Relaxed structures: B2NP

In B2NP, every P atom was replaced by As or Sb. Each began in the structure of B2NP, and the atoms and the lattice relaxed within its symmetry.

B2NSb (Cmm2), unstable to distortion according to a learned potential, relaxed in PBE+D3(BJ) (VASP):
{"group": "Cmm2", "cell": {"a": 2.911, "b": 7.167, "c": 5.703}, "sites": [["B", "2a", 0, 0, 0.9386], ["B", "2b", 0, 0.5, 0.5812], ["N", "2b", 0, 0.5, 0.8311], ["Sb", "2a", 0, 0, 0.3158]]}
